Tetragonal TaIrCo6 from first principles

The starting structure is that of IrCo3 (Pm-3m), with 1/2 of the Ir replaced by Ta in one ordered arrangement.

VASP relaxed the cell in PBEsol, with PBE PAW potentials (Co, Ta_pv, Ir), a 450 eV cutoff, Gaussian smearing of 0.1 eV. A copy was also relaxed with the machine-learned potential MACE-MPA-0.

Computing times, on virtual CPUs of a shared AMD EPYC server
Method | k-points | One run
PBEsol (VASP) | 11×11×5 | not given
r2SCAN (GPAW) | 11×11×5 | 10 min on 8 CPUs
MACE-MPA-0 | n/a | under 1 s on 1 CPU
PBEsol+DMFT (w2dynamics) | 14×14×6 | not given
One run is the wall time to compute the 8-atom cell from scratch, at fixed geometry with those k-points, plus any analysis of its bands, orbitals and charges, which differs between methods. DMFT's k-points and times are for primitive cells, which can have fewer atoms, and one run covers its bands and all the iterations of its loop.

The anisotropy is the energy with the spins across an axis, as a mean over such directions, less that with them along it. Here that axis is the crystal's main axis of symmetry. It is the spin-orbit part alone, with no dipolar or shape energy, for a perfectly ordered crystal at 0 K, from the magnetic force theorem on a finer k-mesh than the one listed (in the first method, 18×18×9). In tests on 17 metals, PBEsol gave the measured sign for 16, but came within a factor of two for only 10. Bulk TaIrCo6 was computed with parallel spins. At its relaxed geometry under PBEsol, one antiparallel start ends within 15 meV per magnetic atom, so the true order is left open.

Formation energy (eV/atom): PBEsol gives −0.067, MACE-MPA-0 gives −0.040
Spin moment per atom (μB): PBEsol gives 0.54
Volume per atom (Å³): PBEsol gives 11.40, MACE-MPA-0 gives 12.09
Magnetocrystalline anisotropy (positive for an easy axis), in meV/atom: PBEsol gives 0.105

It has no band gap in PBEsol, and the states at the Fermi level are mainly Co d. With levels on about a quarter more k-points along each axis than its usual fine mesh, PBEsol gives a magnetocrystalline anisotropy (positive for an easy axis) of 0.077 meV/atom. r2SCAN in the program GPAW disagrees on the spin moment per atom, giving 1.07 μB. LDA in the program Quantum ESPRESSO disagrees on the spin moment per atom, giving 0.31 μB. Dynamical mean-field theory (PBEsol+DMFT in w2dynamics; U = 7.3 eV and J = 0.88 eV on Co d) describes the paramagnet at 600 K. Such results depend on U and J. The paramagnet is a Fermi liquid. It has a mass enhancement of 1.6 and no large unscreened d moment.

At 0 K, MACE-MPA-0 finds no imaginary vibration in a supercell of 32 atoms.

The crystal is tetragonal (P4/mmm). Its primitive cell in POSCAR format:
TaIrCo6
1.0
3.5633 0 0
0 3.5633 0
0 0 7.1823
Co Ta Ir
6 1 1
Direct
0 0.5 0.2565
0.5 0 0.2565
0.5 0.5 0
0 0.5 0.7435
0.5 0 0.7435
0.5 0.5 0.5
0 0 0
0 0 0.5